Relaxed structures: Ba2Bi2O5

Biaxial strain was applied to Ba2Bi2O5 in the (001) plane. Positive strain is tensile. The atoms and the rest of the lattice relaxed, so that the only stress is the imposed one.

Ba2Bi2O5 (Ima2), relaxed in HSE06 (VASP) (doubtful: two programs disagree under PBEsol):
{"group": "Ima2", "cell": {"a": 16.009, "b": 6.581, "c": 6.762}, "sites": [["Ba", "8c", 0.1141, 0.5051, 0.483], ["Bi", "4a", 0, 0, 0.5305], ["Bi", "4b", 0.25, 0.0096, 0.4413], ["O", "4b", 0.25, 0.198, 0.0438], ["O", "8c", 0.0239, 0.2307, 0.7422], ["O", "8c", 0.147, 0.6033, 0.0996]]}

Ba2Bi2O5 (Ima2), relaxed in PBEsol (GPAW) (doubtful: two programs disagree under PBEsol):
{"group": "Ima2", "cell": {"a": 16.128, "b": 6.51, "c": 6.62}, "sites": [["Ba", "8c", 0.1122, 0.5079, 0.4852], ["Bi", "4a", 0, 0, 0.5195], ["Bi", "4b", 0.25, 0.0162, 0.4369], ["O", "4b", 0.25, 0.1908, 0.0563], ["O", "8c", 0.0212, 0.242, 0.7459], ["O", "8c", 0.1451, 0.5987, 0.0951]]}

Ba2Bi2O5 (Ima2), -1.5% biaxial strain in the (001) plane, relaxed in HSE06 (VASP) (doubtful: two programs disagree under PBEsol):
{"group": "Ima2", "cell": {"a": 15.767, "b": 6.481, "c": 6.84}, "sites": [["Ba", "8c", 0.1138, 0.504, 0.4831], ["Bi", "4a", 0, 0, 0.5315], ["Bi", "4b", 0.25, 0.0062, 0.4406], ["O", "4b", 0.25, 0.1986, 0.0438], ["O", "8c", 0.0245, 0.2352, 0.7398], ["O", "8c", 0.1472, 0.6061, 0.1018]]}

Ba2Bi2O5 (Ima2), -1.5% biaxial strain in the (001) plane, relaxed in PBEsol (GPAW) (doubtful: two programs disagree under PBEsol):
{"group": "Ima2", "cell": {"a": 15.885, "b": 6.413, "c": 6.704}, "sites": [["Ba", "8c", 0.1122, 0.5061, 0.4844], ["Bi", "4a", 0, 0, 0.5208], ["Bi", "4b", 0.25, 0.0121, 0.436], ["O", "4b", 0.25, 0.1924, 0.0556], ["O", "8c", 0.0219, 0.2457, 0.7436], ["O", "8c", 0.1457, 0.6017, 0.0984]]}

Ba2Bi2O5 (Ima2), -1.5% biaxial strain in the (001) plane, relaxed in r2SCAN (VASP) (doubtful: two programs disagree under PBEsol):
{"group": "Ima2", "cell": {"a": 15.818, "b": 6.477, "c": 6.804}, "sites": [["Ba", "8c", 0.1132, 0.5046, 0.4842], ["Bi", "4a", 0, 0, 0.5265], ["Bi", "4b", 0.25, 0.0073, 0.4379], ["O", "4b", 0.25, 0.1977, 0.0491], ["O", "8c", 0.0235, 0.2395, 0.74], ["O", "8c", 0.1468, 0.6055, 0.1018]]}

Ba2Bi2O5 (Ima2), -3% biaxial strain in the (001) plane, relaxed in HSE06 (VASP) (doubtful: two programs disagree under PBEsol):
{"group": "Ima2", "cell": {"a": 15.527, "b": 6.383, "c": 6.92}, "sites": [["Ba", "8c", 0.1133, 0.5035, 0.4828], ["Bi", "4a", 0, 0, 0.5326], ["Bi", "4b", 0.25, 0.0034, 0.4395], ["O", "4b", 0.25, 0.1985, 0.0438], ["O", "8c", 0.0249, 0.2392, 0.7381], ["O", "8c", 0.1475, 0.6082, 0.1039]]}

Ba2Bi2O5 (Ima2), -3% biaxial strain in the (001) plane, relaxed in PBEsol (GPAW) (doubtful: two programs disagree under PBEsol):
{"group": "Ima2", "cell": {"a": 15.643, "b": 6.316, "c": 6.792}, "sites": [["Ba", "8c", 0.1122, 0.5049, 0.4832], ["Bi", "4a", 0, 0, 0.5225], ["Bi", "4b", 0.25, 0.0087, 0.4353], ["O", "4b", 0.25, 0.1933, 0.0557], ["O", "8c", 0.0223, 0.2484, 0.7412], ["O", "8c", 0.1463, 0.6042, 0.1015]]}

Ba2Bi2O5 (Ima2), -3% biaxial strain in the (001) plane, relaxed in r2SCAN (VASP) (doubtful: two programs disagree under PBEsol):
{"group": "Ima2", "cell": {"a": 15.577, "b": 6.379, "c": 6.888}, "sites": [["Ba", "8c", 0.113, 0.5038, 0.4831], ["Bi", "4a", 0, 0, 0.5278], ["Bi", "4b", 0.25, 0.0045, 0.437], ["O", "4b", 0.25, 0.198, 0.0497], ["O", "8c", 0.0239, 0.2431, 0.7382], ["O", "8c", 0.1472, 0.6076, 0.1041]]}

Ba2Bi2O5 (Ima2), -4.5% biaxial strain in the (001) plane, relaxed in HSE06 (VASP) (doubtful: two programs disagree under PBEsol):
{"group": "Ima2", "cell": {"a": 15.287, "b": 6.284, "c": 7.009}, "sites": [["Ba", "8c", 0.1129, 0.5032, 0.4816], ["Bi", "4a", 0, 0, 0.5343], ["Bi", "4b", 0.25, 0.0011, 0.4389], ["O", "4b", 0.25, 0.1981, 0.0444], ["O", "8c", 0.0253, 0.2425, 0.7362], ["O", "8c", 0.1479, 0.61, 0.106]]}

Ba2Bi2O5 (Ima2), -4.5% biaxial strain in the (001) plane, relaxed in PBEsol (GPAW) (doubtful: two programs disagree under PBEsol):
{"group": "Ima2", "cell": {"a": 15.401, "b": 6.218, "c": 6.885}, "sites": [["Ba", "8c", 0.112, 0.504, 0.4815], ["Bi", "4a", 0, 0, 0.5244], ["Bi", "4b", 0.25, 0.0059, 0.4347], ["O", "4b", 0.25, 0.1939, 0.057], ["O", "8c", 0.0228, 0.2492, 0.2388], ["O", "8c", 0.1469, 0.6063, 0.1044]]}

Ba2Bi2O5 (Ima2), -4.5% biaxial strain in the (001) plane, relaxed in r2SCAN (VASP) (doubtful: two programs disagree under PBEsol):
{"group": "Ima2", "cell": {"a": 15.336, "b": 6.28, "c": 6.98}, "sites": [["Ba", "8c", 0.1127, 0.5033, 0.4815], ["Bi", "4a", 0, 0, 0.5297], ["Bi", "4b", 0.25, 0.0022, 0.4363], ["O", "4b", 0.25, 0.1981, 0.0508], ["O", "8c", 0.0244, 0.2461, 0.7363], ["O", "8c", 0.1478, 0.6096, 0.1065]]}

Ba2Bi2O5 (Ima2), -4.5% biaxial strain in the (001) plane, other dimensions held, relaxed in HSE06 (VASP) (doubtful: two programs disagree under PBEsol):
{"group": "Ima2", "cell": {"a": 15.287, "b": 6.284, "c": 6.767}, "sites": [["Ba", "8c", 0.1131, 0.5036, 0.4836], ["Bi", "4a", 0, 0, 0.5255], ["Bi", "4b", 0.25, 0.0017, 0.4338], ["O", "4b", 0.25, 0.2016, 0.0508], ["O", "8c", 0.0247, 0.2445, 0.7391], ["O", "8c", 0.1474, 0.6093, 0.1049]]}

Ba2Bi2O5 (Ima2), -4.5% biaxial strain in the (001) plane, other dimensions held, relaxed in PBEsol (GPAW) (doubtful: two programs disagree under PBEsol):
{"group": "Ima2", "cell": {"a": 15.401, "b": 6.218, "c": 6.62}, "sites": [["Ba", "8c", 0.1129, 0.5026, 0.4826], ["Bi", "4a", 0, 0, 0.5133], ["Bi", "4b", 0.25, 0.0038, 0.4284], ["O", "4b", 0.25, 0.2018, 0.0669], ["O", "8c", 0.023, 0.2446, 0.2441], ["O", "8c", 0.146, 0.6077, 0.1016]]}

Ba2Bi2O5 (Ima2), -4.5% biaxial strain in the (001) plane, other dimensions held, relaxed in r2SCAN (VASP) (doubtful: two programs disagree under PBEsol):
{"group": "Ima2", "cell": {"a": 15.336, "b": 6.28, "c": 6.722}, "sites": [["Ba", "8c", 0.1133, 0.0026, 0.0172], ["Bi", "4a", 0, 0, 0.4806], ["Bi", "4b", 0.25, 0.5017, 0.0693], ["O", "4b", 0.25, 0.7041, 0.4398], ["O", "8c", 0.0241, 0.7491, 0.7597], ["O", "8c", 0.1469, 0.1101, 0.3956]]}
